Tetragonal EuSrTi2O6 from first principles

The starting structure is that of EuTiO3 (Pm-3m), with half of the Eu replaced by Sr in one ordered arrangement.

Structure relaxed by PBEsol in the program VASP. Relaxed separately: the machine-learned potential MACE-MPA-0.

Computing times, on virtual CPUs of a shared server
Method | k-points | One run
PBEsol (VASP) | 8×8×4 | 3.9 min on 16 CPUs
MACE-MPA-0 | n/a | under 1 s on 1 CPU
One run is the wall time to compute the 10-atom cell from scratch, at fixed geometry with those k-points, plus any analysis of its bands, orbitals and charges, which differs between methods.

A machine-learned potential finds that this structure, once disturbed, distorts and gains at least 7 meV per atom. The density of states is a broadened average over interpolated bands, and can be 20% or more from the value at the Fermi level itself. The orbitals' densities at the program's own Fermi level add up to more than the PBEsol density of states. Two such values in three are over 10% too low, and some by half. PBEsol often misses the gap of magnetic compounds like this one. PBEsol: Without U the 4f levels lie too near the Fermi level. The spins were started parallel, and another order may lie lower.

The crystal is tetragonal (P4/mmm). Its primitive cell in extended XYZ format, in Å:
10
Lattice="3.8873 0 0 0 3.8873 0 0 0 7.7734" pbc="T T T"
O 1.944 1.944 0
O 0 1.944 1.9
O 1.944 0 1.9
O 1.944 1.944 3.887
O 0 1.944 5.874
O 1.944 0 5.874
Ti 1.944 1.944 1.936
Ti 1.944 1.944 5.838
Sr 0 0 3.887
Eu 0 0 0

At 0 K, MACE-MPA-0 finds it unstable, with imaginary vibration at the zone centre (down to 29i cm⁻¹).

Property | PBEsol | MACE-MPA-0
Formation energy (eV/atom) | −3.296 | −3.295
Spin moment per atom (μB) | 0.68 | n/a
Volume per atom (Å³) | 11.75 | 12.27
Bulk modulus (GPa) | n/a | 177
Density of states at E_F (states/eV per atom) | 0.62 | n/a

It has no band gap in PBEsol, and the states at the Fermi level are mainly Eu f.